Relaxed structures: MgTiN2

Films of MgTiN2 with (001) faces were cut to different thicknesses. Each has the bulk's composition, and bare surfaces. Indices refer to the conventional cell of the ordered crystal (Pnma). On the hexagonal axes of the simpler crystal in which Mg and Ti aren't told apart, (001) is of the type {11-20}. The in-plane lattice was held at the bulk's, and all atoms relaxed.

MgTiN2 (Pnma), relaxed in PBE (Quantum ESPRESSO):
{"group": "Pnma", "cell": {"a": 6.116, "b": 4.282, "c": 7.121}, "sites": [["Mg", "4c", 0.0842, 0.75, 0.6198], ["N", "4c", 0.0705, 0.25, 0.1115], ["N", "4c", 0.0977, 0.25, 0.6407], ["Ti", "4c", 0.0765, 0.75, 0.128]]}

The (001) surface of MgTiN2 (Pnma), 3.6 Å film, relaxed in PBE (Quantum ESPRESSO):
8
Lattice="6.1159 0 0 0 4.2817 0 0 0 14.9969" pbc="T T F"
N 5.869 3.211 6.59
N 3.775 1.07 6.653
Ti 5.584 1.07 6.671
Mg 3.683 3.211 6.75
Mg 2.432 1.07 8.247
Ti 0.532 3.211 8.326
N 2.341 3.211 8.344
N 0.247 1.07 8.407

The (001) surface of MgTiN2 (Pnma), 7.1 Å film, relaxed in PBE (Quantum ESPRESSO):
16
Lattice="6.1159 0 0 0 4.2817 0 0 0 18.5552" pbc="T T F"
N 5.81 3.211 6.538
Ti 5.563 1.07 6.583
N 3.756 1.07 6.724
Mg 3.662 3.211 6.823
N 0.341 1.07 8.253
Ti 0.461 3.211 8.323
Mg 2.479 1.07 8.4
N 2.392 3.211 8.556
N 5.45 3.211 10
Mg 5.537 1.07 10.156
Ti 3.519 3.211 10.232
N 3.398 1.07 10.302
Mg 0.604 3.211 11.732
N 0.698 1.07 11.831
Ti 2.505 1.07 11.972
N 2.752 3.211 12.017

The (001) surface of MgTiN2 (Pnma), 10.7 Å film, relaxed in PBE (Quantum ESPRESSO):
24
Lattice="6.1159 0 0 0 4.2817 0 0 0 22.1134" pbc="T T F"
Ti 5.64 1.07 6.602
N 5.878 3.211 6.563
N 3.827 1.07 6.68
Mg 3.73 3.211 6.77
N 0.4 1.07 8.286
Mg 2.55 1.07 8.349
Ti 0.514 3.211 8.357
N 2.462 3.211 8.494
N 5.517 3.211 10.037
Mg 5.596 1.07 10.201
Ti 3.546 3.211 10.156
N 3.472 1.07 10.261
Mg 0.52 3.211 11.912
N 2.644 3.211 11.853
Ti 2.57 1.07 11.957
N 0.599 1.07 12.077
N 3.653 1.07 13.619
Ti 5.602 1.07 13.757
Mg 3.566 3.211 13.764
N 5.716 3.211 13.827
Mg 2.386 1.07 15.344
N 2.289 3.211 15.433
Ti 0.476 3.211 15.511
N 0.238 1.07 15.55
